Relaxed structures: AgAlSe2

In AgAlSe2, one Ag atom in 8 was replaced by Zn, Cd or Pb. All runs used one cell of 32 atoms, in which the atoms and the lattice relaxed.

AgAlSe2 (P-4m2), relaxed in r2SCAN+rVV10:
{"group": "P-4m2", "cell": {"a": 3.922, "c": 6.311}, "sites": [["Ag", "1a", 0, 0, 0], ["Al", "1c", 0.5, 0.5, 0.5], ["Se", "2g", 0, 0.5, 0.7212]]}

Zn substituting for Ag in AgAlSe2 (P-4m2), 1 in 8, relaxed in r2SCAN:
{"group": "I-42m", "cell": {"a": 11.3, "c": 12.39}, "sites": [["Ag", "2b", 0, 0, 0.5], ["Ag", "4c", 0, 0.5, 0], ["Ag", "8i", 0.2462, 0.2462, 0.4984], ["Al", "16j", 0.003, 0.2504, 0.2458], ["Se", "8i", 0.1207, 0.1207, 0.8707], ["Se", "8i", 0.1236, 0.1236, 0.3573], ["Se", "16j", 0.1225, 0.3707, 0.6401], ["Zn", "2a", 0, 0, 0]]}

Zn substituting for Ag in AgAlSe2 (P-4m2), 1 in 8, relaxed in PBEsol:
{"group": "I-42m", "cell": {"a": 11.319, "c": 12.082}, "sites": [["Ag", "2b", 0, 0, 0.5], ["Ag", "4c", 0, 0.5, 0], ["Ag", "8i", 0.2492, 0.2492, 0.4983], ["Al", "16j", 0.0037, 0.2506, 0.247], ["Se", "8i", 0.1203, 0.1203, 0.8711], ["Se", "8i", 0.1246, 0.1246, 0.3622], ["Se", "16j", 0.1228, 0.3712, 0.6368], ["Zn", "2a", 0, 0, 0]]}

Zn substituting for Ag in AgAlSe2 (P-4m2), 1 in 8, relaxed in r2SCAN+rVV10:
{"group": "I-42m", "cell": {"a": 11.251, "c": 12.333}, "sites": [["Ag", "2b", 0, 0, 0.5], ["Ag", "4c", 0, 0.5, 0], ["Ag", "8i", 0.2458, 0.2458, 0.4983], ["Al", "16j", 0.0029, 0.2504, 0.2454], ["Se", "8i", 0.1209, 0.1209, 0.8715], ["Se", "8i", 0.1233, 0.1233, 0.3574], ["Se", "16j", 0.1224, 0.3706, 0.6396], ["Zn", "2a", 0, 0, 0]]}

Cd substituting for Ag in AgAlSe2 (P-4m2), 1 in 8, relaxed in r2SCAN:
{"group": "I-42m", "cell": {"a": 11.281, "c": 12.607}, "sites": [["Ag", "2b", 0, 0, 0.5], ["Ag", "4c", 0, 0.5, 0], ["Ag", "8i", 0.2467, 0.2467, 0.5005], ["Al", "16j", 0.0022, 0.2519, 0.2503], ["Cd", "2a", 0, 0, 0], ["Se", "8i", 0.1241, 0.1241, 0.3591], ["Se", "8i", 0.127, 0.127, 0.8606], ["Se", "16j", 0.1242, 0.3742, 0.6397]]}

Cd substituting for Ag in AgAlSe2 (P-4m2), 1 in 8, relaxed in PBEsol:
{"group": "I-42m", "cell": {"a": 11.309, "c": 12.267}, "sites": [["Ag", "2b", 0, 0, 0.5], ["Ag", "4c", 0, 0.5, 0], ["Ag", "8i", 0.2484, 0.2484, 0.5008], ["Al", "16j", 0.0028, 0.252, 0.2509], ["Cd", "2a", 0, 0, 0], ["Se", "8i", 0.1246, 0.1246, 0.3633], ["Se", "8i", 0.1272, 0.1272, 0.8623], ["Se", "16j", 0.1242, 0.3743, 0.6364]]}

Cd substituting for Ag in AgAlSe2 (P-4m2), 1 in 8, relaxed in r2SCAN+rVV10:
{"group": "I-42m", "cell": {"a": 11.228, "c": 12.554}, "sites": [["Ag", "2b", 0, 0, 0.5], ["Ag", "4c", 0, 0.5, 0], ["Ag", "8i", 0.2466, 0.2466, 0.5005], ["Al", "16j", 0.0021, 0.2519, 0.2503], ["Cd", "2a", 0, 0, 0], ["Se", "8i", 0.124, 0.124, 0.3595], ["Se", "8i", 0.1272, 0.1272, 0.8611], ["Se", "16j", 0.1242, 0.3742, 0.6391]]}

Pb substituting for Ag in AgAlSe2 (P-4m2), 1 in 8, relaxed in r2SCAN:
{"group": "I-42m", "cell": {"a": 11.12, "c": 13.034}, "sites": [["Ag", "2b", 0, 0, 0.5], ["Ag", "4c", 0, 0.5, 0], ["Ag", "8i", 0.2335, 0.2335, 0.0011], ["Al", "16j", 0.003, 0.2541, 0.2621], ["Pb", "2a", 0, 0, 0], ["Se", "8i", 0.1295, 0.1295, 0.8379], ["Se", "8i", 0.1309, 0.1309, 0.3704], ["Se", "16j", 0.1184, 0.3705, 0.1388]]}

Pb substituting for Ag in AgAlSe2 (P-4m2), 1 in 8, relaxed in PBEsol:
{"group": "I-42m", "cell": {"a": 11.217, "c": 12.616}, "sites": [["Ag", "2b", 0, 0, 0.5], ["Ag", "4c", 0, 0.5, 0], ["Ag", "8i", 0.2406, 0.2406, 0.0026], ["Al", "16j", 0.0031, 0.2544, 0.2607], ["Pb", "2a", 0, 0, 0], ["Se", "8i", 0.129, 0.129, 0.3713], ["Se", "8i", 0.1336, 0.1336, 0.8429], ["Se", "16j", 0.1194, 0.3716, 0.1356]]}

Pb substituting for Ag in AgAlSe2 (P-4m2), 1 in 8, relaxed in r2SCAN+rVV10:
{"group": "I-42m", "cell": {"a": 11.047, "c": 12.989}, "sites": [["Ag", "2b", 0, 0, 0.5], ["Ag", "4c", 0, 0.5, 0], ["Ag", "8i", 0.2279, 0.2279, 0.0009], ["Al", "16j", 0.0038, 0.2543, 0.2642], ["Pb", "2a", 0, 0, 0], ["Se", "8i", 0.128, 0.128, 0.8353], ["Se", "8i", 0.133, 0.133, 0.3739], ["Se", "16j", 0.1175, 0.3694, 0.1383]]}
